Relaxed structures: CdZnSSe

In CdZnSSe, every Zn atom was replaced by Mg or Hg. Each began in the structure of CdZnSSe, and the atoms and the lattice relaxed within its symmetry.

CdZnSSe (Pmm2), relaxed in LDA (VASP):
{"group": "Pmm2", "cell": {"a": 3.962, "b": 4.013, "c": 5.73}, "sites": [["Cd", "1d", 0.5, 0.5, 0.5137], ["S", "1c", 0.5, 0, 0.7737], ["Se", "1b", 0, 0.5, 0.224], ["Zn", "1a", 0, 0, 0.9885]]}

CdZnSSe (Pmm2), relaxed in r2SCAN+rVV10 (VASP):
{"group": "Pmm2", "cell": {"a": 4.007, "b": 4.067, "c": 5.811}, "sites": [["Cd", "1d", 0.5, 0.5, 0.5136], ["S", "1c", 0.5, 0, 0.7739], ["Se", "1b", 0, 0.5, 0.2232], ["Zn", "1a", 0, 0, 0.9892]]}

CdMgSSe (Pmm2), relaxed in PBE (Quantum ESPRESSO):
{"group": "Pmm2", "cell": {"a": 4.21, "b": 4.226, "c": 5.918}, "sites": [["Cd", "1d", 0.5, 0.5, 0.5124], ["Mg", "1a", 0, 0, 0.9865], ["S", "1c", 0.5, 0, 0.7631], ["Se", "1b", 0, 0.5, 0.2381]]}

CdHgSSe (Pmm2), relaxed in PBE (Quantum ESPRESSO):
{"group": "Pmm2", "cell": {"a": 4.307, "b": 4.313, "c": 6.084}, "sites": [["Cd", "1d", 0.5, 0.5, 0.4876], ["Hg", "1a", 0, 0, 0.0119], ["S", "1b", 0, 0.5, 0.2535], ["Se", "1c", 0.5, 0, 0.747]]}
